Pt2InGaSi2 (P21/m)

This crystal was derived from PtGaSi (P4/nmm) by making a 2 + 2 superlattice of Ga and In (100) planes (on the ordered crystal's own axes).

Method
VASP relaxed the cell in r2SCAN, with PBE PAW potentials (Si, Ga_d, In_d, Pt), a 450 eV cutoff, Gaussian smearing of 0.1 eV. A copy was also relaxed with the machine-learned potential SevenNet-l3i5.

Computing times, on virtual CPUs of a shared Intel Xeon server
Method | k-points | One run
r2SCAN (VASP) | 8×6×4 | not given
r2SCAN (GPAW) | 8×6×4 | 6.7 min on 8 CPUs
r2SCAN-L (VASP) | 8×6×4 | not given
SevenNet-l3i5 | n/a | under 1 s on 1 CPU
One run is the wall time to compute the 12-atom cell from scratch, at fixed geometry with those k-points, plus any analysis of its bands, orbitals and charges, which differs between methods.

The density of states is a broadened average over interpolated bands, and can be 20% or more from the value at the Fermi level itself. The k-mesh alone can make changes of about 3% in the density of states, so its trend here is hardly resolved.

Structure
The crystal is monoclinic (P21/m). Its primitive cell in POSCAR format:
Pt2InGaSi2
1.0
4.2046 0 0
0 6.0162 0.01
0 0.0134 8.383
Si In Ga Pt
4 2 2 4
Direct
0 0.5081 0.9944
0 0.4887 0.5043
0.5 0.4919 0.2556
0.5 0.5113 0.7457
0 0.004 0.9951
0.5 0.996 0.2549
0 0.0016 0.5052
0.5 0.9984 0.7448
0 0.6965 0.2558
0 0.721 0.7408
0.5 0.3035 0.9942
0.5 0.279 0.5092

Properties
Formation energy (eV/atom): r2SCAN gives −0.540, SevenNet-l3i5 gives −0.501
Volume per atom (Å³): r2SCAN gives 17.67, SevenNet-l3i5 gives 18.23
Bulk modulus (GPa): SevenNet-l3i5 gives 101
Density of states within 0.4 eV of E_F (states/eV per atom): r2SCAN gives 0.30

It has no band gap in r2SCAN.

Stability
At 0 K, SevenNet-l3i5 finds no imaginary vibration in a supercell of 48 atoms.